Magnetic moments of Ba2LuMn4O8 (Cmmm)

The starting structure is that of Ba2EuCu4O8 (Cmmm), with Cu replaced by Mn, and Eu replaced by Lu.

VASP relaxed the atoms and the lattice in PBE+U, with PBE PAW potentials (O, Mn_pv, Ba_sv_GW, Lu_3), a 520 eV cutoff, Gaussian smearing of 0.05 eV, U = 3.9 eV on Mn d and 5×6×5 k-points along the computed cell's own vectors. r2SCAN was run once at that geometry, with no U, from the same starting spins. The spins are collinear and spin–orbit coupling is left out, so no moment has an orbital part. An atom's moment is the part within a sphere round it, so the atoms' moments needn't add up to the cell's. In a test, such moments on V to Ni lay typically 0.2 to 0.4 μB from measured ordered moments. In a test, a search of spin orders like the one below ended with antiparallel spins for three in four known antiferromagnets, and with parallel ones for seven in eight ferromagnets.

Computing times, on virtual CPUs of a shared Intel Xeon server
Method | k-points | Work | Runs | Total CPU time
PBE+U (VASP) | 5×6×5 | 1 cell of 15 atoms, relaxed | 10 | 8.5 h
r2SCAN (VASP) | 5×6×5 | 1 cell of 15 atoms, fixed geometry | 1 | 60 min
A total includes any relaxation, mostly from another method's geometry, and further runs for band edges, spin states, other properties or references, whose cells and meshes can differ.

A machine-learned potential finds that the relaxed structure, once disturbed, distorts and gains about 12 meV per atom or more. With the Lu_3 pseudopotential, Lu's bonds to O and F come out up to about 1% shorter than in all-electron runs with the same functional, and volumes up to 4% smaller. In a metal, r2SCAN tends to overstate moments. The PBE+U formation energy is against the pure elements, each relaxed by the same method but with no U on Mn. It includes the fitted corrections of Wang et al. (2021) that the Materials Project uses: −0.687 eV for each O and −1.668 eV for each Mn. In a test on known compounds, such values lay typically 0.05 eV per atom from measured enthalpies, and over 0.18 in one case of ten. It doesn't show whether the crystal is stable against other compounds.

The crystal is orthorhombic, Cmmm (No. 65), with a = 4.080 Å, b = 27.635 Å, c = 3.926 Å. These and the sites are of the conventional cell, and the computed one has 15 atoms.

Element | Site | Position | Spin moment in PBE+U (μB) | Spin moment in r2SCAN (μB)
O | 4i | 0, 0.1408, 0 | 0.03 | 0.08
O | 4i | 0, 0.4503, 0 | 0.02 | 0.06
O | 4i | 0, 0.2851, 0 | −0.01 | 0.05
O | 4j | 0, 0.0492, 1/2 | 0.02 | 0.06
Mn | 4i | 0, 0.0634, 0 | 4.38 | 4.21
Mn | 4i | 0, 0.2122, 0 | 4.27 | 4.02
Ba | 4j | 0, 0.3664, 1/2 | 0.00 | 0.00
Lu | 2c | 0, 1/2, 1/2 | 0.02 | 0.01

Net spin moment of the 15-atom cell: PBE+U gives 18.27 μB, r2SCAN gives 17.84 μB
Formation energy: PBE+U gives −2.536 eV/atom
Volume: PBE+U gives 14.76 Å³ per atom

In PBE+U the state given has parallel spins, and no gap or one of under 0.1 eV. Its spins started with sizes of 5 μB on Mn. The crystal was first relaxed from a start with parallel spins, and two other patterns of signs were then tried at that geometry. The first state is the one given. The nearest other had antiparallel spins that don't cancel, with a net moment of 0.55 μB for this cell, and lay 10 meV per atom of Mn above it. An order that wasn't tried may lie lower. The relaxation kept the symmetry of the atoms and their starting spins. Any distortions of under 0.02 Å were then averaged out.